Orthorhombic MnFeCo4Ni4 from first principles

MnFeCo4Ni4 was built from MnFe5Ni4 (Pmmm; itself made from NiFe by substitution) by replacing 80% of the Fe by Co in an ordered pattern.

We optimised the atoms and lattice with plane-wave PBEsol, keeping the symmetry. For comparison we relaxed it with the hybrid HSE06, the machine-learned potential SevenNet-0 and r2SCAN.

Computing times, on virtual CPUs of a shared AMD EPYC server
Method | k-points | One run
PBEsol | 13×9×3 | 3.3 min on 1 CPU
r2SCAN | 13×9×3 | 3.2 min on 1 CPU
HSE06 | 12×9×3 | 2.4 min on 16 CPUs
HISS | 12×9×3 | 3.1 min on 16 CPUs
SevenNet-0 | n/a | under 1 s on 1 CPU
One run is the wall time to compute the 10-atom cell from scratch, at fixed geometry with those k-points, plus any analysis of its bands, orbitals and charges, which differs between methods.

The formation energy's elemental references include antiferromagnetic fcc Mn. HSE06 tends to make a metal's bands too wide and its moments too large, so a GGA is often nearer to measurement. The density of states is a broadened average over interpolated bands, and can be 20% or more from the value at the Fermi level itself. Bulk MnFeCo4Ni4 was computed with parallel spins. At its relaxed geometry under PBEsol, the lower of two antiparallel starts ends within 15 meV per magnetic atom, so the true order is left open.

The crystal is orthorhombic (Pmm2). Its primitive cell in POSCAR format:
MnFeCo4Ni4
1.0
2.4315 0 0
0 3.5197 0
0 0 12.1841
Mn Co Fe Ni
1 4 1 4
Direct
0.5 0.5 0.0013
0 0 0.6997
0 0 0.4992
0 0 0.3004
0 0 0.0995
0 0 0.9008
0.5 0.5 0.5997
0.5 0.5 0.4004
0.5 0.5 0.2003
0.5 0.5 0.7988

Formation energy (eV/atom): SevenNet-0 gives 0.045
Spin moment per atom (μB): HSE06 gives 1.83, r2SCAN gives 1.69
Volume per atom (Å³): SevenNet-0 gives 10.75
Bulk modulus (GPa): SevenNet-0 gives 150
Density of states within 0.4 eV of E_F (states/eV per atom): HSE06 gives 0.33, r2SCAN gives 0.87

The force field MEAM disagrees on the bulk modulus, giving 193 GPa.

At 0 K, r2SCAN finds it unstable, with imaginary vibration at the zone centre (down to 30i cm⁻¹).